Relaxed structures: TaRh3

In TaRh3, one Ta atom in 8 was replaced by Mn or Mo. All runs used one cell of 32 atoms, in which the atoms and the lattice relaxed.

Mn substituting for Ta in TaRh3 (Pm-3m), 1 in 8, spin-polarized, relaxed in r2SCAN:
{"group": "Pm-3m", "cell": {"a": 7.718}, "sites": [["Mn", "1a", 0, 0, 0], ["Rh", "12i", 0, 0.2507, 0.2507], ["Rh", "12j", 0.2502, 0.2502, 0.5], ["Ta", "1b", 0.5, 0.5, 0.5], ["Ta", "3c", 0, 0.5, 0.5], ["Ta", "3d", 0, 0, 0.5]]}

Mn substituting for Ta in TaRh3 (Pm-3m), 1 in 8, spin-polarized, relaxed in PBEsol:
{"group": "Pm-3m", "cell": {"a": 7.675}, "sites": [["Mn", "1a", 0, 0, 0], ["Rh", "12i", 0, 0.2489, 0.2489], ["Rh", "12j", 0.2499, 0.2499, 0.5], ["Ta", "1b", 0.5, 0.5, 0.5], ["Ta", "3c", 0, 0.5, 0.5], ["Ta", "3d", 0, 0, 0.5]]}

Mn substituting for Ta in TaRh3 (Pm-3m), 1 in 8, spin-polarized, relaxed in HSE06:
{"group": "Pm-3m", "cell": {"a": 7.692}, "sites": [["Mn", "1a", 0, 0, 0], ["Rh", "12i", 0, 0.2519, 0.2519], ["Rh", "12j", 0.2503, 0.2503, 0.5], ["Ta", "1b", 0.5, 0.5, 0.5], ["Ta", "3c", 0, 0.5, 0.5], ["Ta", "3d", 0, 0, 0.5]]}

Mo substituting for Ta in TaRh3 (Pm-3m), 1 in 8, relaxed in r2SCAN:
{"group": "Pm-3m", "cell": {"a": 7.719}, "sites": [["Mo", "1a", 0, 0, 0], ["Rh", "12i", 0, 0.248, 0.248], ["Rh", "12j", 0.2496, 0.2496, 0.5], ["Ta", "1b", 0.5, 0.5, 0.5], ["Ta", "3c", 0, 0.5, 0.5], ["Ta", "3d", 0, 0, 0.5]]}

Mo substituting for Ta in TaRh3 (Pm-3m), 1 in 8, relaxed in PBEsol:
{"group": "Pm-3m", "cell": {"a": 7.683}, "sites": [["Mo", "1a", 0, 0, 0], ["Rh", "12i", 0, 0.2479, 0.2479], ["Rh", "12j", 0.2496, 0.2496, 0.5], ["Ta", "1b", 0.5, 0.5, 0.5], ["Ta", "3c", 0, 0.5, 0.5], ["Ta", "3d", 0, 0, 0.5]]}

Mo substituting for Ta in TaRh3 (Pm-3m), 1 in 8, relaxed in HSE06:
{"group": "Pm-3m", "cell": {"a": 7.686}, "sites": [["Mo", "1a", 0, 0, 0], ["Rh", "12i", 0, 0.2477, 0.2477], ["Rh", "12j", 0.2495, 0.2495, 0.5], ["Ta", "1b", 0.5, 0.5, 0.5], ["Ta", "3c", 0, 0.5, 0.5], ["Ta", "3d", 0, 0, 0.5]]}
